MnI2O7 (Cmcm)

The starting structure is that of TiI2O7 (Cmc21), with Ti replaced by Mn.

VASP relaxed the atoms and the lattice in PBE+U, with PBE PAW potentials (O, Mn_pv, I), a 520 eV cutoff, Gaussian smearing of 0.05 eV, U = 3.9 eV on Mn d and 4×4×3 k-points along the computed cell's own vectors. r2SCAN was run once at that geometry, with no U, from the same starting spins. The spins are collinear and spin–orbit coupling is left out, so no moment has an orbital part. An atom's moment is the part within a sphere round it, so the atoms' moments needn't add up to the cell's. In a test, such moments on V to Ni lay typically 0.2 to 0.4 μB from measured ordered moments. In a test, a search of spin orders like the one below ended with antiparallel spins for three in four known antiferromagnets, and with parallel ones for seven in eight ferromagnets.

Computing times, on virtual CPUs of a shared Intel Xeon server
Method | k-points | Work | Runs | Total CPU time
PBE+U (VASP) | 4×4×3 | 1 cell of 20 atoms, relaxed | 4 | 32 min
r2SCAN (VASP) | 4×4×3 | 1 cell of 20 atoms, fixed geometry | 1 | 22 min
A total includes any relaxation, mostly from another method's geometry, and further runs for band edges, spin states, other properties or references, whose cells and meshes can differ.

The PBE+U formation energy is against the pure elements, each relaxed by the same method but with no U on Mn. It includes the fitted corrections of Wang et al. (2021) that the Materials Project uses: −0.687 eV for each O and −1.668 eV for each Mn. In a test on known compounds, such values lay typically 0.05 eV per atom from measured enthalpies, and over 0.18 in one case of ten. It doesn't show whether the crystal is stable against other compounds.

The crystal is orthorhombic (Cmcm). Its 20-atom cell in extended XYZ format, in Å:
20
Lattice="5.0338 -4.0439 0 5.0338 4.0439 0 0 0 7.1481" pbc="T T T"
O 5.034 3.401 5.059
O 5.034 -3.401 1.485
O 3.685 2.67 2.908
O 6.383 2.67 2.908
O 6.383 -2.67 6.482
O 3.685 -2.67 6.482
O 3.685 2.67 0.062
O 6.383 2.67 0.062
O 6.383 -2.67 3.636
O 3.685 -2.67 3.636
O 6.655 -0.015 1.485
O 3.412 -0.015 1.485
O 3.412 0.015 5.059
O 6.655 0.015 5.059
Mn 0 0 6.846
Mn 0 0 3.272
I 7.478 -1.613 1.485
I 2.59 -1.613 1.485
I 2.59 1.613 5.059
I 7.478 1.613 5.059

Spin moments in μB, in the same order of atoms:
PBE+U: −0.04 −0.04 −0.04 −0.04 −0.04 −0.04 −0.04 −0.04 −0.04 −0.04 0.00 0.00 0.00 0.00 3.15 3.15 0.00 0.00 0.00 0.00
r2SCAN: 0.08 0.08 −0.01 −0.01 −0.01 −0.01 −0.01 −0.01 −0.01 −0.01 0.00 0.00 0.00 0.00 2.87 2.87 0.00 0.00 0.00 0.00

Net spin moment of the 20-atom cell: PBE+U gives 6.00 μB, r2SCAN gives 5.99 μB
Formation energy: PBE+U gives −1.049 eV/atom
Volume: PBE+U gives 14.55 Å³ per atom

In PBE+U the state given has parallel spins, and a gap at the computed k-points. Its spins started with sizes of 5 μB on Mn. The crystal was first relaxed from a start with parallel spins, and one other pattern of signs was then tried at that geometry. The first state is the one given. The other had antiparallel spins that cancel, and lay 19 meV per atom of Mn above it. An order that wasn't tried may lie lower. The relaxation kept the symmetry of the atoms and their starting spins. Any distortions of under 0.02 Å were then averaged out. The crystal started in the space group Cmc21 and ended in Cmcm.